PbGeI4 (C2/m)

This crystal was built from PbSnCl4 (R-3m; itself made from PbF2 by substitution) by replacing Sn by Ge, then replacing Cl by I.

PBE: plane-wave DFT (Quantum ESPRESSO), gave the structure
G0W0@PBE: many-body GW (ABINIT), at the PBE geometry
PET-OMat-S: machine-learned potential, relaxed for itself

Computing times, on virtual CPUs of a shared server
Method | k-points | One run
PBE (Quantum ESPRESSO) | 6×6×3 | not given
GLLB-SC (GPAW) | 6×6×3 | 93 s on 2 CPUs
PBE0@PBE (GPAW) | 3×3×2 | 87 s on 2 CPUs
G0W0@PBE (ABINIT) | 3×3×2 | not given
PET-OMat-S | n/a | under 1 s on 1 CPU
One run is the wall time to compute the 6-atom cell from scratch, at fixed geometry with those k-points, plus any analysis of its bands, orbitals and charges, which differs between methods.

A machine-learned potential finds that this structure, once disturbed, distorts and gains at least 205 meV per atom. The G0W0@PBE k-mesh misses a band edge, which was reached by a step of 0.59 eV along the PBE bands. Spin-orbit coupling is left out of the properties listed below, though the crystal holds I and Pb. The formation energy's elemental references include the I2 molecule. In PBE, the conduction edge lies off the points of symmetry and was only roughly located, which at times puts the electron mass 10% or more off.

Property | Method and value
Band gap (eV) | PBE gives 1.10, G0W0@PBE gives 1.62
Formation energy (eV/atom) | PBE gives −0.428, PET-OMat-S gives −0.429
Volume per atom (Å³) | PBE gives 39.26, PET-OMat-S gives 39.40
Harmonic-mean electron mass (m_e) | PBE gives 0.471
Harmonic-mean hole mass (m_e) | PBE gives 0.70

In PBE the gap is indirect; the valence edge is mainly I p; the conduction edge is mainly Ge p and Pb p. The hybrid PBE0@PBE in the program GPAW disagrees on the band gap, giving 2.52 eV. GLLB-SC in the program GPAW disagrees on the band gap, giving 2.19 eV.

At 0 K, PBE finds it unstable, with imaginary vibration at the zone centre (down to 83i cm⁻¹).

The crystal is monoclinic, C2/m (No. 12), with a = 9.286 Å, b = 5.979 Å, c = 9.314 Å, β = 114.4°. Its sites are I 4i (0.108, 0, 0.363), 4i (0.368, 0, 0.106); Ge 2a (0, 0, 0); Pb 2d (0, 1/2, 1/2).